Relaxed structures: Ti2TaMo3

Biaxial strain was applied to Ti2TaMo3 in the (001) plane. Positive strain is tensile. Indices refer to the conventional cell of the ordered crystal (Cmmm). The atoms and the rest of the lattice relaxed, so that the only stress is the imposed one.

Ti2TaMo3 (Cmmm), -2% biaxial strain in the (001) plane, relaxed in PBEsol (VASP):
{"group": "Cmmm", "cell": {"a": 3.112, "b": 4.5, "c": 13.267}, "sites": [["Mo", "2a", 0, 0, 0], ["Mo", "4k", 0, 0, 0.3284], ["Ta", "2c", 0, 0.5, 0.5], ["Ti", "4l", 0, 0.5, 0.1633]]}

Ti2TaMo3 (Cmmm), -1% biaxial strain in the (001) plane, relaxed in PBEsol (VASP):
{"group": "Cmmm", "cell": {"a": 3.144, "b": 4.546, "c": 13.101}, "sites": [["Mo", "2a", 0, 0, 0], ["Mo", "4k", 0, 0, 0.3284], ["Ta", "2c", 0, 0.5, 0.5], ["Ti", "4l", 0, 0.5, 0.163]]}

Ti2TaMo3 (Cmmm), +1% biaxial strain in the (001) plane, relaxed in PBEsol (VASP):
{"group": "Cmmm", "cell": {"a": 3.208, "b": 4.638, "c": 12.815}, "sites": [["Mo", "2a", 0, 0, 0], ["Mo", "4k", 0, 0, 0.3284], ["Ta", "2c", 0, 0.5, 0.5], ["Ti", "4l", 0, 0.5, 0.1624]]}

Ti2TaMo3 (Cmmm), +2% biaxial strain in the (001) plane, relaxed in PBEsol (VASP):
{"group": "Cmmm", "cell": {"a": 3.24, "b": 4.683, "c": 12.678}, "sites": [["Mo", "2a", 0, 0, 0], ["Mo", "4k", 0, 0, 0.3284], ["Ta", "2c", 0, 0.5, 0.5], ["Ti", "4l", 0, 0.5, 0.1622]]}

Ti2TaMo3 (Cmmm), +2% biaxial strain in the (001) plane, other dimensions held, relaxed in PBEsol (VASP):
{"group": "Cmmm", "cell": {"a": 3.24, "b": 4.683, "c": 12.96}, "sites": [["Mo", "2a", 0, 0, 0], ["Mo", "4k", 0, 0, 0.3293], ["Ta", "2c", 0, 0.5, 0.5], ["Ti", "4l", 0, 0.5, 0.1628]]}
